Magnetic moments of CaCo11O16 (P-4m2)

The starting structure is that of Mn11ZnO16 (C222), with Mn replaced by Co, and Zn replaced by Ca.

VASP relaxed the atoms and the lattice in PBE+U, with PBE PAW potentials (O, Ca_pv, Co), a 520 eV cutoff, Gaussian smearing of 0.05 eV, U = 3.32 eV on Co d and 4×4×3 k-points along the computed cell's own vectors. r2SCAN was run once at that geometry, with no U, from the same starting spins. The spins are collinear and spin–orbit coupling is left out, so no moment has an orbital part. An atom's moment is the part within a sphere round it, so the atoms' moments needn't add up to the cell's. In a test, such moments on V to Ni lay typically 0.2 to 0.4 μB from measured ordered moments. In a test, a search of spin orders like the one below ended with antiparallel spins for three in four known antiferromagnets, and with parallel ones for seven in eight ferromagnets.

Computing times, on virtual CPUs of a shared Intel Xeon server
Method | k-points | Work | Runs | Total CPU time
PBE+U (VASP) | 4×4×3 | 1 cell of 28 atoms, relaxed | 20 | 48 h
r2SCAN (VASP) | 4×4×3 | 1 cell of 28 atoms, fixed geometry | 1 | 1.9 h
A total includes any relaxation, mostly from another method's geometry, and further runs for band edges, spin states, other properties or references, whose cells and meshes can differ.

The PBE+U formation energy is against the pure elements, each relaxed by the same method but with no U on Co. It includes the fitted corrections of Wang et al. (2021) that the Materials Project uses: −0.687 eV for each O and −1.638 eV for each Co. In a test on known compounds, such values lay typically 0.05 eV per atom from measured enthalpies, and over 0.18 in one case of ten. It doesn't show whether the crystal is stable against other compounds.

The crystal is tetragonal (P-4m2). Its 28-atom cell in POSCAR format:
CaCo11O16
1.0
4.1069 -4.1069 0
4.1069 4.1069 0
0 0 8.2629
O Ca Co
16 1 11
Direct
0.5 0.2234 0.6339
0.7256 0.5 0.8916
0.5 0.7766 0.6339
0.7077 0 0.8469
0.2923 0 0.8469
0.5 0.2744 0.1084
0.2744 0.5 0.8916
0 0.2923 0.1531
0.5 0.7256 0.1084
0.2234 0.5 0.3661
0 0.7077 0.1531
0.2202 0 0.3873
0 0.2202 0.6127
0.7798 0 0.3873
0.7766 0.5 0.3661
0 0.7798 0.6127
0 0 0
0.7472 0 0.6204
0.2528 0 0.6204
0.5 0.251 0.8697
0.5 0.749 0.8697
0.749 0.5 0.1303
0 0.5 0.7483
0.5 0 0.2517
0.251 0.5 0.1303
0 0.2528 0.3796
0 0.7472 0.3796
0.5 0.5 0.5

Spin moments in μB, in the same order of atoms:
PBE+U: 0.03 0.03 0.03 0.00 0.00 −0.03 0.03 0.00 −0.03 0.03 0.00 −0.03 0.03 −0.03 0.03 0.03 0.00 0.04 0.04 0.02 0.02 0.01 2.65 −2.65 0.01 0.01 0.01 2.64
r2SCAN: 0.05 0.05 0.05 0.00 0.00 −0.05 0.05 0.00 −0.05 0.05 0.00 −0.05 0.06 −0.05 0.05 0.06 0.01 0.03 0.03 0.01 0.01 0.01 2.57 −2.56 0.01 0.01 0.01 2.56

Net spin moment of the 28-atom cell: PBE+U gives 3.00 μB, r2SCAN gives 3.00 μB
Formation energy: PBE+U gives −1.506 eV/atom
Volume: PBE+U gives 9.95 Å³ per atom

In PBE+U the state given has antiparallel spins that don't cancel, and a gap at the computed k-points. Its spins started with sizes of 0.6 μB on some of the Co. The crystal was first relaxed from a start with parallel spins, and two other patterns of signs were then tried at that geometry. The lower lay 1 meV per atom of Co below the first state, so it was relaxed in its turn and is the one given. The first had parallel spins, with a net moment of 9.00 μB for this cell. So small a difference leaves the true order open. The relaxation kept the symmetry of the atoms and their starting spins. Any distortions of under 0.02 Å were then averaged out. The crystal started in the space group C222 and ended in P-4m2. That change may belong to this one state at 0 K, and need not be seen in a sample.